Sc3Au2Hg (P4/mmm)

Sc3Au2Hg was derived from Sc3Cu2Zn (P4/mmm) by replacing Zn by Hg, then replacing Cu by Au.

We optimised the atoms and lattice with plane-wave r2SCAN in our DFT code, keeping the symmetry. For comparison we relaxed it with the hybrid HSE06 (our DFT code), PBEsol (our DFT code) and the machine-learned potential PET-OMat-S.

Computing times, on virtual CPUs of a shared AMD EPYC server
Method | k-points | One run
r2SCAN (our DFT code) | 11×11×4 | 44 s on 1 CPU
r2SCAN (GPAW) | 11×11×4 | not given
PBEsol (our DFT code) | 11×11×4 | 34 s on 1 CPU
r2SCAN (our DFT code, second run) | 11×11×4 | 33 s on 1 CPU
HSE12s (our DFT code) | 9×9×3 | 36 s on 4 CPUs
HSE06 (our DFT code) | 9×9×3 | 37 s on 4 CPUs
PET-OMat-S | n/a | under 1 s on 1 CPU
One run is the wall time to compute the 6-atom cell from scratch, at fixed geometry with those k-points, plus any analysis of its bands, orbitals and charges, which differs between methods.

HSE06 tends to make a metal's bands too wide and its moments too large, so a GGA is often nearer to measurement. The density of states is a broadened average over interpolated bands, and can be 20% or more from the value at the Fermi level itself.

Property | r2SCAN | HSE06 | PBEsol | PET-OMat-S
Formation energy (eV/atom) | −0.756 | −0.753 | −0.735 | −0.692
Volume per atom (Å³) | 20.03 | 20.21 | 19.53 | 20.45
Bulk modulus (GPa) | n/a | n/a | 106 | 90
Density of states at E_F (states/eV per atom) | 0.61 | 0.45 | 0.79 | n/a
Highest phonon at Γ (cm⁻¹) | n/a | n/a | 235 | 218

It has no band gap in r2SCAN, and the states at the Fermi level are mainly Sc d. It has none in HSE12s or HSE06 either.

At 0 K, PBEsol finds no imaginary vibration at the zone centre.

The crystal is tetragonal (P4/mmm). Its primitive cell in POSCAR format:
Sc3Au2Hg
1.0
3.4182 0 0
0 3.4182 0
0 0 10.2862
Sc Au Hg
3 2 1
Direct
0 0 0
0 0 0.3231
0 0 0.6769
0.5 0.5 0.1647
0.5 0.5 0.8353
0.5 0.5 0.5